Relaxed structures: Mn2Co5Ni

In Mn2Co5Ni, one Mn atom in 8 was replaced by Fe, Cu or Zn. All runs used one cell of 32 atoms, in which the atoms and the lattice relaxed.

Mn2Co5Ni (Cmmm), spin-polarized, relaxed in PBEsol:
{"group": "Cmmm", "cell": {"a": 6.854, "b": 6.919, "c": 3.453}, "sites": [["Co", "2d", 0, 0, 0.5], ["Co", "4f", 0.25, 0.25, 0.5], ["Co", "4g", 0.248, 0, 0], ["Mn", "4i", 0, 0.2478, 0], ["Ni", "2c", 0, 0.5, 0.5]]}

Fe substituting for Mn in Mn2Co5Ni (Cmmm), 1 in 8, spin-polarized, relaxed in PBEsol:
{"group": "Fmm2", "cell": {"a": 6.9, "b": 13.7, "c": 13.838}, "sites": [["Co", "8b", 0.25, 0.25, 0.2504], ["Co", "8c", 0, 0.1242, 0.9996], ["Co", "8c", 0, 0.1244, 0.4997], ["Co", "8c", 0, 0.126, 0.7502], ["Co", "8c", 0, 0.1262, 0.2507], ["Co", "8d", 0.2488, 0, 0.499], ["Co", "16e", 0.2495, 0.1252, 0.1249], ["Co", "16e", 0.2499, 0.1251, 0.375], ["Fe", "4a", 0, 0, 0.1242], ["Mn", "4a", 0, 0, 0.3768], ["Mn", "4a", 0, 0, 0.6238], ["Mn", "4a", 0, 0, 0.8762], ["Mn", "8c", 0, 0.2498, 0.6263], ["Mn", "8c", 0, 0.2499, 0.8738], ["Ni", "8b", 0.25, 0.25, 0.4998], ["Ni", "8d", 0.2491, 0, 0.2502]]}

Cu substituting for Mn in Mn2Co5Ni (Cmmm), 1 in 8, spin-polarized, relaxed in PBEsol (doubtful):
{"group": "Fmm2", "cell": {"a": 6.918, "b": 13.875, "c": 13.847}, "sites": [["Co", "8b", 0.25, 0.25, 0.25], ["Co", "8c", 0, 0.1246, 0.0003], ["Co", "8c", 0, 0.125, 0.5003], ["Co", "8c", 0, 0.1256, 0.7499], ["Co", "8c", 0, 0.1269, 0.249], ["Co", "8d", 0.2479, 0, 0.0012], ["Co", "16e", 0.2484, 0.126, 0.8751], ["Co", "16e", 0.2499, 0.125, 0.1251], ["Cu", "4a", 0, 0, 0.3748], ["Mn", "4a", 0, 0, 0.123], ["Mn", "4a", 0, 0, 0.625], ["Mn", "4a", 0, 0, 0.8761], ["Mn", "8c", 0, 0.2486, 0.874], ["Mn", "8c", 0, 0.2498, 0.6258], ["Ni", "8b", 0.25, 0.25, 0.0002], ["Ni", "8d", 0.2494, 0, 0.7493]]}

Zn substituting for Mn in Mn2Co5Ni (Cmmm), 1 in 8, spin-polarized, relaxed in PBEsol (doubtful):
{"group": "Fmm2", "cell": {"a": 6.925, "b": 13.87, "c": 13.862}, "sites": [["Co", "8b", 0.25, 0.25, 0.2498], ["Co", "8c", 0, 0.1246, 0.0007], ["Co", "8c", 0, 0.1257, 0.7497], ["Co", "8c", 0, 0.1259, 0.5012], ["Co", "8c", 0, 0.1279, 0.2478], ["Co", "8d", 0.2462, 0, 0.0024], ["Co", "16e", 0.2467, 0.1272, 0.8752], ["Co", "16e", 0.2498, 0.125, 0.625], ["Mn", "4a", 0, 0, 0.1233], ["Mn", "4a", 0, 0, 0.6242], ["Mn", "4a", 0, 0, 0.8761], ["Mn", "8c", 0, 0.2493, 0.874], ["Mn", "8c", 0, 0.2497, 0.6258], ["Ni", "8b", 0.25, 0.25, 0.0005], ["Ni", "8d", 0.2489, 0, 0.7489], ["Zn", "4a", 0, 0, 0.3744]]}
